Relaxed structures: SnSiO4

In SnSiO4 at 5 GPa, every Sn atom was replaced by Ti, Zr or Hf. Each began in the structure of SnSiO4, and the atoms and the lattice relaxed at 5 GPa within its symmetry.

TiSiO4 (Pmmm), at 5 GPa, relaxed in r2SCAN (VASP):
{"group": "Pmmm", "cell": {"a": 2.793, "b": 6.207, "c": 6.239}, "sites": [["O", "2o", 0.5, 0.1812, 0], ["O", "2p", 0.5, 0.2873, 0.5], ["O", "2q", 0, 0, 0.3081], ["O", "2r", 0, 0.5, 0.1982], ["Si", "1a", 0, 0, 0], ["Si", "1d", 0.5, 0, 0.5], ["Ti", "1f", 0.5, 0.5, 0], ["Ti", "1g", 0, 0.5, 0.5]]}

TiSiO4 (Pmmm), at 5 GPa, relaxed in PBEsol (VASP):
{"group": "Pmmm", "cell": {"a": 2.787, "b": 6.212, "c": 6.237}, "sites": [["O", "2o", 0.5, 0.1821, 0], ["O", "2p", 0.5, 0.2881, 0.5], ["O", "2q", 0, 0, 0.3079], ["O", "2r", 0, 0.5, 0.1981], ["Si", "1a", 0, 0, 0], ["Si", "1d", 0.5, 0, 0.5], ["Ti", "1f", 0.5, 0.5, 0], ["Ti", "1g", 0, 0.5, 0.5]]}

ZrSiO4 (Pmmm), at 5 GPa, relaxed in r2SCAN (VASP):
{"group": "Pmmm", "cell": {"a": 2.965, "b": 6.405, "c": 6.538}, "sites": [["O", "2o", 0.5, 0.1735, 0], ["O", "2p", 0.5, 0.2745, 0.5], ["O", "2q", 0, 0, 0.3086], ["O", "2r", 0, 0.5, 0.1992], ["Si", "1a", 0, 0, 0], ["Si", "1d", 0.5, 0, 0.5], ["Zr", "1f", 0.5, 0.5, 0], ["Zr", "1g", 0, 0.5, 0.5]]}

ZrSiO4 (Pmmm), at 5 GPa, relaxed in PBEsol (VASP):
{"group": "Pmmm", "cell": {"a": 2.962, "b": 6.406, "c": 6.527}, "sites": [["O", "2o", 0.5, 0.1742, 0], ["O", "2p", 0.5, 0.2758, 0.5], ["O", "2q", 0, 0, 0.3086], ["O", "2r", 0, 0.5, 0.1989], ["Si", "1a", 0, 0, 0], ["Si", "1d", 0.5, 0, 0.5], ["Zr", "1f", 0.5, 0.5, 0], ["Zr", "1g", 0, 0.5, 0.5]]}

HfSiO4 (Pmmm), at 5 GPa, relaxed in r2SCAN (VASP):
{"group": "Pmmm", "cell": {"a": 2.943, "b": 6.356, "c": 6.491}, "sites": [["Hf", "1f", 0.5, 0.5, 0], ["Hf", "1g", 0, 0.5, 0.5], ["O", "2o", 0.5, 0.1751, 0], ["O", "2p", 0.5, 0.2771, 0.5], ["O", "2q", 0, 0, 0.3084], ["O", "2r", 0, 0.5, 0.1991], ["Si", "1a", 0, 0, 0], ["Si", "1d", 0.5, 0, 0.5]]}

HfSiO4 (Pmmm), at 5 GPa, relaxed in PBEsol (VASP):
{"group": "Pmmm", "cell": {"a": 2.944, "b": 6.363, "c": 6.491}, "sites": [["Hf", "1f", 0.5, 0.5, 0], ["Hf", "1g", 0, 0.5, 0.5], ["O", "2o", 0.5, 0.1756, 0], ["O", "2p", 0.5, 0.278, 0.5], ["O", "2q", 0, 0, 0.3084], ["O", "2r", 0, 0.5, 0.199], ["Si", "1a", 0, 0, 0], ["Si", "1d", 0.5, 0, 0.5]]}
